Monoclinic Sn2Cd2SeTe3 from first principles

This crystal was modelled from Sn2Ge2SeTe3 (Cm; itself made from GeTe by substitution) by replacing Ge by Cd.

We optimised the atoms and lattice with plane-wave PBEsol in VASP, keeping the symmetry. For comparison we relaxed it with the machine-learned potential PET-MAD-S 1.6.

Computing times, on virtual CPUs of a shared Intel Xeon server
Method | k-points | One run
PBEsol (VASP) | 9×9×5 | 3 min on 4 CPUs
PET-MAD-S 1.6 | n/a | under 1 s on 1 CPU
One run is the wall time to compute the 8-atom cell from scratch, at fixed geometry with those k-points, plus any analysis of its bands, orbitals and charges, which differs between methods.

A machine-learned potential finds that this structure, once disturbed, distorts and gains at least 23 meV per atom.

data_Sn2Cd2SeTe3
_symmetry_space_group_name_H-M 'C2/m'
_symmetry_Int_Tables_number 12
_cell_length_a 14.113
_cell_length_b 4.297
_cell_length_c 7.411
_cell_angle_alpha 90
_cell_angle_beta 98.87
_cell_angle_gamma 90
loop_
_atom_site_label
_atom_site_fract_x
_atom_site_fract_y
_atom_site_fract_z
Cd1 0.3805 0 0.1395
Se1 0 0.5 0.5
Sn1 0.122 0 0.3853
Te1 0.7503 0 0.2381
Te2 0 0 0

Cd has 1 Se at 2.93 and 5 Te at 2.99 to 3.11 Å; Sn has 2 Se at 2.96 and 4 Te at 3.08 to 3.11 Å.

Property | Method and value
Formation energy (eV/atom) | PBEsol gives −0.319, PET-MAD-S 1.6 gives −0.386
Volume per atom (Å³) | PBEsol gives 27.75, PET-MAD-S 1.6 gives 28.96
Bulk modulus (GPa) | PET-MAD-S 1.6 gives 45

It has no band gap in PBEsol.

At 0 K, PET-MAD-S 1.6 finds it unstable, with imaginary vibration at the zone centre (down to 38i cm⁻¹).